Relaxed structures: Ge2SSe

The S and Se atoms of Ge2SSe were arranged in different patterns on the sites that they share. All patterns used one cell of 16 atoms with 8 of these sites, and the atoms and the lattice relaxed.

Ge2SSe (Pmn21), relaxed in rev-vdW-DF2 (VASP):
{"group": "Pmn2_1", "cell": {"a": 3.782, "b": 10.787, "c": 4.374}, "sites": [["Ge", "2a", 0, 0.1233, 0.6252], ["Ge", "2a", 0, 0.6306, 0.8909], ["S", "2a", 0, 0.9033, 0.4904], ["Se", "2a", 0, 0.3936, 0.9935]]}

Ge2SSe (P21/m), relaxed in rev-vdW-DF2 (VASP):
{"group": "P2_1/m", "cell": {"a": 4.378, "b": 3.786, "c": 10.771, "beta": 90.53}, "sites": [["Ge", "2e", 0.1344, 0.75, 0.1146], ["Ge", "2e", 0.3948, 0.75, 0.6323], ["S", "2e", 0.4971, 0.25, 0.1443], ["Se", "2e", 0.0039, 0.75, 0.3491]]}
